Crystal record: Nb2Ta3Ru3 (R-3m)

This crystal was modelled from Nb2W3Ru3 (R-3m; itself made from NbRu3 by substitution) by replacing W by Ta.

Method
Quantum ESPRESSO relaxed the cell in PBE, with SPMS 1.0 norm-conserving PBE pseudopotentials, cutoffs of 60 Ry for the orbitals and 240 Ry for the density, and Gaussian smearing of 0.1 eV. That geometry also served for r2SCAN (VASP). A copy was also relaxed with the machine-learned potential PET-OMat-S.

Computing times, on virtual CPUs of a shared server
Method | k-points | One run
PBE (Quantum ESPRESSO) | 8×8×8 | 3.2 min on 8 CPUs
r2SCAN (VASP) | 8×8×8 | not given
PET-OMat-S | n/a | under 1 s on 1 CPU
One run is the wall time to compute the 8-atom cell from scratch, at fixed geometry with those k-points, plus any analysis of its bands, orbitals and charges, which differs between methods.

A machine-learned potential finds that this structure, once disturbed, distorts and gains at least 194 meV per atom. The density of states is a broadened average over interpolated bands, and can be 20% or more from the value at the Fermi level itself.

Structure
The crystal is trigonal (R-3m). Its primitive cell in extended XYZ format, in Å:
8
Lattice="3.0138 1.74 4.2886 -3.0138 1.74 4.2886 0 -3.48 4.2886" pbc="T T T"
Nb 0 0 0
Nb 0 0 6.433
Ru -1.507 0.87 2.144
Ru 1.507 0.87 2.144
Ru 0 -1.74 2.144
Ta 1.507 -0.87 4.289
Ta -1.507 -0.87 4.289
Ta 0 1.74 4.289

Stability
At 0 K, PET-OMat-S finds it unstable, with imaginary vibration at the zone centre (down to 51i cm⁻¹). In PBE it is unstable against its elements.

Properties
Property | PBE | PET-OMat-S | r2SCAN
Formation energy (eV/atom) | 0.033 | 0.051 | n/a
Volume per atom (Å³) | 16.87 | 16.91 | n/a
Density of states at E_F (states/eV per atom) | 0.96 | n/a | 0.79

It has no band gap in PBE, and the states at the Fermi level are mainly Ta d, Ru d and Nb d.